Crystal record: TaNbV2N4 (Pm)

The starting structure is that of NbN (P-6m2), with 1/2 of the Nb replaced by V and 1/4 of the Nb replaced by Ta in one ordered arrangement.

The geometry is from PBE (VASP, 520 eV cutoff) under symmetry constraints. Values from the machine-learned potential PET-OMat-S follow a separate relaxation.

Computing times, on virtual CPUs of a shared server
Method | k-points | One run
PBE (VASP) | 5×12×5 | 3.7 min on 8 CPUs
PET-OMat-S | n/a | under 1 s on 1 CPU
One run is the wall time to compute the 16-atom cell from scratch, at fixed geometry with those k-points, plus any analysis of its bands, orbitals and charges, which differs between methods.

The density of states is a broadened average over interpolated bands, and can be 20% or more from the value at the Fermi level itself. The k-mesh alone can make changes of about 3% in the density of states, so its trend here is hardly resolved.

Monoclinic, Pm (No. 6), with a = 7.437 Å, b = 2.872 Å, c = 7.438 Å, β = 96.4°
N 1a (0.174, 0, 0.169), 1b (0.425, 1/2, 0.416), 1b (0.163, 1/2, 0.667), 1a (0.667, 0, 0.661), 1a (0.419, 0, 0.912), 1b (0.916, 1/2, 0.908), 1b (0.659, 1/2, 0.172), 1a (0.909, 0, 0.426)
V 1a (0.955, 0, 0.705), 1b (0.464, 1/2, 0.706), 1a (0.463, 0, 0.213), 1b (0.705, 1/2, 0.462)
Nb 1b (0.956, 1/2, 0.213), 1b (0.211, 1/2, 0.955)
Ta 1a (0.212, 0, 0.462), 1a (0.704, 0, 0.953)

Property | Method and value
Formation energy (eV/atom) | PBE gives −1.128, PET-OMat-S gives −1.157
Volume per atom (Å³) | PBE gives 9.87, PET-OMat-S gives 9.89
Bulk modulus (GPa) | PET-OMat-S gives 330
Density of states within 0.4 eV of E_F (states/eV per atom) | PBE gives 0.17

It has no band gap in PBE, and the states at the Fermi level are mainly V d.

At 0 K, PET-OMat-S finds no imaginary vibration in a supercell of 64 atoms.